Relaxed structures: InAu2Sb

In InAu2Sb, a fraction x of the Sb atoms was replaced by Bi. Every composition used one cell of 12 atoms with 3 of these sites, and the atoms and the lattice relaxed.

InAu2Sb (Cm), relaxed in r2SCAN (VASP):
{"group": "Cm", "cell": {"a": 7.199, "b": 4.142, "c": 6.68, "beta": 111.03}, "sites": [["Au", "2a", 0.0005, 0, 0.0003], ["Au", "2a", 0.3374, 0.5, 0.5142], ["In", "2a", 0.0891, 0.5, 0.7654], ["Sb", "2a", 0.4149, 0, 0.2455]]}

InAu2Sb (Cm), relaxed in PBEsol (VASP):
{"group": "Cm", "cell": {"a": 7.129, "b": 4.107, "c": 6.636, "beta": 110.99}, "sites": [["Au", "2a", 0.0004, 0, 0.0005], ["Au", "2a", 0.3374, 0.5, 0.5135], ["In", "2a", 0.0889, 0.5, 0.7657], ["Sb", "2a", 0.4151, 0, 0.2458]]}

In3Au6BiSb2 (Cm), relaxed in PBEsol (VASP):
{"group": "Cm", "cell": {"a": 7.081, "b": 12.247, "c": 6.805, "beta": 110.5}, "sites": [["Au", "2a", 0.352, 0, 0.9961], ["Au", "2a", 0.487, 0, 0.4898], ["Au", "4b", 0.3268, 0.3306, 0.0099], ["Au", "4b", 0.4969, 0.3248, 0.4764], ["Bi", "2a", 0.4195, 0.5, 0.758], ["In", "2a", 0.2538, 0.5, 0.2513], ["In", "4b", 0.2407, 0.1589, 0.2276], ["Sb", "4b", 0.4167, 0.1712, 0.7504]]}

In3Au6Bi2Sb (Cm), relaxed in PBEsol (VASP):
{"group": "Cm", "cell": {"a": 7.084, "b": 12.178, "c": 6.938, "beta": 110.29}, "sites": [["Au", "2a", 0.019, 0, 0.9858], ["Au", "2a", 0.3341, 0.5, 0.5278], ["Au", "4b", 0.344, 0.1559, 0.5235], ["Au", "4b", 0.4849, 0.1626, 0.9902], ["Bi", "4b", 0.4143, 0.3356, 0.2446], ["In", "2a", 0.1059, 0.5, 0.7829], ["In", "4b", 0.08, 0.1739, 0.7541], ["Sb", "2a", 0.4201, 0, 0.2548]]}

InAu2Bi (Cm), relaxed in r2SCAN (VASP):
{"group": "Cm", "cell": {"a": 7.161, "b": 4.112, "c": 7.078, "beta": 110.02}, "sites": [["Au", "2a", 0.3429, 0.5, 0.5298], ["Au", "2a", 0.4946, 0.5, 0.9842], ["Bi", "2a", 0.4162, 0, 0.2485], ["In", "2a", 0.0881, 0.5, 0.763]]}

InAu2Bi (Cm), relaxed in PBEsol (VASP):
{"group": "Cm", "cell": {"a": 7.05, "b": 4.079, "c": 7.035, "beta": 109.65}, "sites": [["Au", "2a", 0.3437, 0.5, 0.5294], ["Au", "2a", 0.4945, 0.5, 0.9842], ["Bi", "2a", 0.4166, 0, 0.2491], ["In", "2a", 0.087, 0.5, 0.7628]]}
